Relaxed structures: MgAgP

In MgAgP, every Ag atom was replaced by Li, Cu or Au. Each began in the structure of MgAgP, and the atoms and the lattice relaxed within its symmetry.

MgAuP (P-62m), held on the lattice of MgAgP, relaxed in PBE:
{"group": "P-62m", "cell": {"a": 6.846, "c": 3.937}, "sites": [["Au", "3f", 0, 0.2773, 0], ["Mg", "3g", 0, 0.6026, 0.5], ["P", "1b", 0, 0, 0.5], ["P", "2c", "1/3", "2/3", 0]]}
